Computed properties of Mn4CuC2As (P-6m2)

Mn4CuC2As was built from Mn4AuC2As (P-6m2) by replacing Au by Cu.

Method
r2SCAN: meta-GGA DFT, gave the structure
HSE06: hybrid DFT, relaxed for itself
PBEsol: plane-wave DFT, relaxed for itself

Computing times, on virtual CPUs of a shared AMD EPYC server
Method | k-points | One run
r2SCAN | 13×13×3 | 1.8 min on 1 CPU
PBEsol | 13×13×3 | 59 s on 1 CPU
r2SCAN+rVV10 | 13×13×3 | 1.7 min on 1 CPU
HSE06 | 11×11×3 | 90 s on 8 CPUs
HISS | 11×11×3 | 2.9 min on 12 CPUs
PBEsol+DMFT (w2dynamics) | 20×20×4 | not given
One run is the wall time to compute the 8-atom cell from scratch, at fixed geometry with those k-points, plus any analysis of its bands, orbitals and charges, which differs between methods. DMFT's k-points and times are for primitive cells, which can have fewer atoms, and one run covers its bands and all the iterations of its loop.

r2SCAN tends to overstate a metal's moments. The formation energy's elemental references include diamond-cubic C and antiferromagnetic fcc Mn. HSE06 tends to make a metal's bands too wide and its moments too large, so a GGA is often nearer to measurement. Bulk Mn4CuC2As was computed with parallel spins. At its relaxed geometry under PBEsol, the lower of two antiparallel starts ends within 15 meV per magnetic atom, so the true order is left open. That test may not hold for r2SCAN, which finds much larger moments.

Structure
The crystal is hexagonal (P-6m2). Its primitive cell in POSCAR format:
Mn4CuC2As
1.0
2.9434 0 0
-1.4717 2.549 0
0 0 11.9855
C Mn As Cu
2 4 1 1
Direct
0.6667 0.3333 0.2527
0.6667 0.3333 0.7473
0 0 0.3444
0 0 0.6556
0.3333 0.6667 0.1668
0.3333 0.6667 0.8332
0.3333 0.6667 0.5
0 0 0

Stability
At 0 K, PBEsol finds no imaginary vibration at the zone centre.

Properties
Formation energy (eV/atom): r2SCAN gives −0.018, PBEsol gives −0.019
Spin moment per atom (μB): r2SCAN gives 1.25, HSE06 gives 1.69, PBEsol gives 0.98
Volume per atom (Å³): r2SCAN gives 11.24, PBEsol gives 10.64
Bulk modulus (GPa): r2SCAN gives 136, PBEsol gives 184

It has no band gap in r2SCAN, and the states at the Fermi level are mainly Mn d. It has none in HSE06 or HISS either. Dynamical mean-field theory (PBEsol+DMFT in w2dynamics; U = 6 eV and J = 0.76 eV on Mn d; a static U of 2 eV on As p) describes the paramagnet at 600 K. Such results depend on U and J, and some true Mott insulators stay metals. The paramagnet is a bad metal, in which d electrons of Mn scatter too strongly to form quasiparticles, so it has no mass enhancement. It has unscreened d moments of up to 2.3 μB.